Hexagonal ZrPdSi from first principles

The starting structure is a calculated one from the Alexandria database (agm002188605).

r2SCAN: meta-GGA DFT, gave the structure
HSE06: hybrid DFT, at the r2SCAN geometry
PBEsol: plane-wave DFT, relaxed for itself
MACE-MPA-0: machine-learned potential, relaxed for itself

Computing times, on virtual CPUs of a shared AMD EPYC server
Method | k-points | One run
r2SCAN | 5×5×8 | 47 s on 1 CPU
PBEsol | 5×5×8 | 25 s on 1 CPU
r2SCAN+rVV10 | 5×5×8 | 26 s on 1 CPU
HSE06 | 5×5×8 | 76 s on 4 CPUs
MACE-MPA-0 | n/a | under 1 s on 1 CPU
PBEsol+DMFT (w2dynamics) | 10×8×8 | not given
One run is the wall time to compute the 9-atom cell from scratch, at fixed geometry with those k-points, plus any analysis of its bands, orbitals and charges, which differs between methods. DMFT's k-points and times are for primitive cells, which can have fewer atoms, and one run covers its bands and all the iterations of its loop.

HSE06 tends to make a metal's bands too wide and its moments too large, so a GGA is often nearer to measurement. The density of states is a broadened average over interpolated bands, and can be 20% or more from the value at the Fermi level itself.

Property | Method and value
Formation energy (eV/atom) | r2SCAN gives −0.999, PBEsol gives −1.039, MACE-MPA-0 gives −0.947
Volume per atom (Å³) | r2SCAN gives 16.48, PBEsol gives 16.12, MACE-MPA-0 gives 16.57
Bulk modulus (GPa) | PBEsol gives 175, MACE-MPA-0 gives 152
Density of states at E_F (states/eV per atom) | r2SCAN gives 0.41, HSE06 gives 0.31, PBEsol gives 0.44
Shear modulus (GPa) | PBEsol gives 82, MACE-MPA-0 gives 78
Debye temperature from elasticity (K) | PBEsol gives 429, MACE-MPA-0 gives 419
Highest phonon at Γ (cm⁻¹) | PBEsol gives 363, MACE-MPA-0 gives 318

It has no band gap in r2SCAN, and the states at the Fermi level are mainly Zr d and Pd d. It has none in HSE06 either. Dynamical mean-field theory (PBEsol+DMFT in w2dynamics; U = 5.1 eV and J = 0.7 eV on Pd d) describes the paramagnet at 600 K. Such results depend on U and J. The paramagnet is a Fermi liquid. It has a mass enhancement of 1.0 and no large unscreened d moment.

At 0 K, PBEsol finds no imaginary vibration in a supercell of 144 atoms.

The crystal is hexagonal (P-62m). Its primitive cell in fractional coordinates:
a, b, c = 6.64, 6.64, 3.884 Å; α, β, γ = 90°, 90°, 120°
Si 0 0 0
Si 0.3333 0.6667 0.5
Si 0.6667 0.3333 0.5
Zr 0.4138 0 0
Zr 0.5862 0.5862 0
Zr 0 0.4138 0
Pd 0.746 0 0.5
Pd 0.254 0.254 0.5
Pd 0 0.746 0.5